Relaxed structures: GeSiO4

In GeSiO4, a fraction x of the Ge atoms was replaced by Sn. Every composition used one cell of 12 atoms with 2 of these sites, and the atoms and the lattice relaxed.

SnSiO4 (P21/c), relaxed in PBEsol (VASP):
{"group": "P2_1/c", "cell": {"a": 5.278, "b": 4.551, "c": 5.288, "beta": 111.48}, "sites": [["O", "4e", 0.1758, 0.156, 0.3843], ["O", "4e", 0.3741, 0.7124, 0.6824], ["Si", "2d", 0.5, 0, 0.5], ["Sn", "2a", 0, 0, 0]]}

SnSiO4 (P21/c), relaxed in PBE (CP2K):
{"group": "P2_1/c", "cell": {"a": 5.325, "b": 4.611, "c": 5.347, "beta": 111.41}, "sites": [["O", "4e", 0.1762, 0.1526, 0.3855], ["O", "4e", 0.3751, 0.7122, 0.685], ["Si", "2d", 0.5, 0, 0.5], ["Sn", "2a", 0, 0, 0]]}
